Relaxed structures: MgHgSi2As4

In MgHgSi2As4, a fraction x of the Hg atoms was replaced by Zn. Every composition used one cell of 16 atoms with 2 of these sites, and the atoms and the lattice relaxed.

MgHgSi2As4 (Ama2), relaxed in N12 (VASP):
{"group": "Ama2", "cell": {"a": 8.21, "b": 8.277, "c": 11.056}, "sites": [["As", "4b", 0.25, 0.018, 0.3719], ["As", "4b", 0.25, 0.4735, 0.3833], ["As", "8c", 0.0218, 0.2629, 0.1202], ["Hg", "4b", 0.25, 0.2259, 0.7499], ["Mg", "4a", 0, 0, 0.0008], ["Si", "4a", 0, 0, 0.504], ["Si", "4b", 0.25, 0.2708, 0.2498]]}

MgHgSi2As4 (Ama2), relaxed in r2SCAN (VASP):
{"group": "Ama2", "cell": {"a": 8.251, "b": 8.324, "c": 11.189}, "sites": [["As", "4b", 0.25, 0.0179, 0.3718], ["As", "4b", 0.25, 0.4755, 0.3819], ["As", "8c", 0.0211, 0.2622, 0.1206], ["Hg", "4b", 0.25, 0.228, 0.75], ["Mg", "4a", 0, 0, 0.0006], ["Si", "4a", 0, 0, 0.5046], ["Si", "4b", 0.25, 0.2723, 0.2498]]}

Mg2ZnHgSi4As8 (Pm), relaxed in N12 (VASP):
{"group": "Pm", "cell": {"a": 6.845, "b": 8.066, "c": 6.934, "beta": 107.5}, "sites": [["As", "1a", 0.1349, 0, 0.874], ["As", "1a", 0.6157, 0, 0.3554], ["As", "1b", 0.0829, 0.5, 0.8555], ["As", "1b", 0.6363, 0.5, 0.3867], ["As", "2c", 0.1362, 0.2603, 0.393], ["As", "2c", 0.6266, 0.2284, 0.8624], ["Hg", "1b", 0.4729, 0.5, 0.9689], ["Mg", "2c", 0.0145, 0.244, 0.0111], ["Si", "1a", 0.4774, 0, 0.9747], ["Si", "1b", 0.0149, 0.5, 0.5201], ["Si", "2c", 0.4975, 0.2482, 0.5091], ["Zn", "1a", 0.0156, 0, 0.5136]]}

Mg2ZnHgSi4As8 (Pm), relaxed in r2SCAN (VASP):
{"group": "Pm", "cell": {"a": 6.925, "b": 8.121, "c": 6.982, "beta": 107.72}, "sites": [["As", "1a", 0.1366, 0, 0.8755], ["As", "1a", 0.6193, 0, 0.3574], ["As", "1b", 0.0872, 0.5, 0.8565], ["As", "1b", 0.637, 0.5, 0.3871], ["As", "2c", 0.135, 0.2596, 0.3907], ["As", "2c", 0.6243, 0.2295, 0.8631], ["Hg", "1b", 0.4744, 0.5, 0.9726], ["Mg", "2c", 0.0103, 0.2443, 0.0072], ["Si", "1a", 0.4775, 0, 0.9752], ["Si", "1b", 0.0167, 0.5, 0.5209], ["Si", "2c", 0.4962, 0.248, 0.5085], ["Zn", "1a", 0.0198, 0, 0.5158]]}

MgZnSi2As4 (Ama2), relaxed in r2SCAN (VASP):
{"group": "Ama2", "cell": {"a": 8.008, "b": 8.091, "c": 11.236}, "sites": [["As", "4b", 0.25, 0.0075, 0.3721], ["As", "4b", 0.25, 0.4935, 0.3713], ["As", "8c", 0.009, 0.2576, 0.1266], ["Mg", "4a", 0, 0, 0.9973], ["Si", "4a", 0, 0, 0.5076], ["Si", "4b", 0.25, 0.2717, 0.2511], ["Zn", "4b", 0.25, 0.2317, 0.7473]]}
